Monoclinic VTaSi4 from first principles

This crystal was modelled from VWSi4 (C2/m; itself made from WSi2 by substitution) by replacing W by Ta.

Method
r2SCAN: meta-GGA DFT (VASP), gave the structure
PBEsol: plane-wave DFT (VASP), relaxed for itself
SevenNet-0: machine-learned potential, relaxed for itself

Computing times, on virtual CPUs of a shared Intel Xeon server
Method | k-points | One run
r2SCAN (VASP) | 13×13×7 | not given
r2SCAN (GPAW) | 13×13×7 | 5.4 min on 8 CPUs
PBEsol (VASP) | 13×13×7 | not given
SCAN (VASP) | 13×13×7 | not given
SevenNet-0 | n/a | under 1 s on 1 CPU
One run is the wall time to compute the 6-atom cell from scratch, at fixed geometry with those k-points, plus any analysis of its bands, orbitals and charges, which differs between methods.

The density of states is a broadened average over interpolated bands, and can be 20% or more from the value at the Fermi level itself. A review of the runs doubts the density of states, as the average over energy may be far from the value at the Fermi level itself, and can even change the other way.

Structure
data_VTaSi4
_symmetry_space_group_name_H-M 'C2/m'
_symmetry_Int_Tables_number 12
_cell_length_a 8.577
_cell_length_b 3.201
_cell_length_c 6.401
_cell_angle_alpha 90
_cell_angle_beta 111.79
_cell_angle_gamma 90
loop_
_atom_site_label
_atom_site_fract_x
_atom_site_fract_y
_atom_site_fract_z
Si1 0.3334 0 0.1561
Si2 0.6643 0 0.3189
V1 0 0 0
Ta1 0 0 0.5

Stability
At 0 K, SevenNet-0 finds no imaginary vibration in a supercell of 48 atoms.

Properties
Method | Formation energy (eV/atom) | Volume per atom (Å³) | Bulk modulus (GPa) | Density of states at E_F (states/eV per atom)
r2SCAN | −0.353 | 13.60 | n/a | 0.32
PBEsol | −0.495 | 13.52 | n/a | 0.34
SevenNet-0 | −0.385 | 13.89 | 183 | n/a

It has no band gap in r2SCAN, and the states at the Fermi level are mainly V d and Ta d.